Crystal record: Sc6Al3InN10 (Pm)

This crystal was derived from Sc3In2N5 (R-3m; itself made from ScN by substitution) by replacing 75% of the In by Al in an ordered pattern.

Method
The geometry is from PBEsol (VASP, 520 eV cutoff) under symmetry constraints. Values from the machine-learned potential PET-MAD-S 1.6 follow a separate relaxation.

Computing times, on virtual CPUs of a shared server
Method | k-points | One run
PBEsol (VASP) | 7×4×2 | 3.7 min on 2 CPUs
PET-MAD-S 1.6 | n/a | under 1 s on 1 CPU
One run is the wall time to compute the 20-atom cell from scratch, at fixed geometry with those k-points, plus any analysis of its bands, orbitals and charges, which differs between methods.

Structure
The crystal is monoclinic (Pm). Its primitive cell in fractional coordinates:
a, b, c = 3.108, 5.388, 12.652 Å; α, β, γ = 98.05°, 90°, 90°
N 0 0.7928 0.3898
N 0.5 0.299 0.3919
N 0 0.1789 0.5947
N 0.5 0.7149 0.6005
N 0.5 0.0831 0.7937
N 0 0.6191 0.7996
N 0 0.0051 0.0047
N 0.5 0.4991 0.0023
N 0.5 0.904 0.2113
N 0 0.4037 0.2115
Sc 0.5 0.9956 0.4938
Sc 0 0.4993 0.4957
Sc 0 0.299 0.8987
Sc 0.5 0.8023 0.8999
Sc 0 0.703 0.1079
Sc 0.5 0.203 0.1076
Al 0 0.1004 0.3008
Al 0.5 0.5993 0.3012
Al 0 0.8993 0.6972
In 0.5 0.399 0.6972

Stability
At 0 K, PET-MAD-S 1.6 finds no imaginary vibration in a supercell of 80 atoms. Its PBEsol energy of mixing from Sc3In2N5 and Sc3Al2N5 in the R-3m structure is +27 meV/atom.

Properties
Property | PBEsol | PET-MAD-S 1.6
Band gap (eV) | 0.66 | n/a
Formation energy (eV/atom) | −1.571 | −1.704
Volume per atom (Å³) | 10.49 | 10.51
Bulk modulus (GPa) | n/a | 213

In PBEsol the gap is nearly direct in this ordered cell; the valence edge is mainly N p; the conduction edge is mainly Sc d.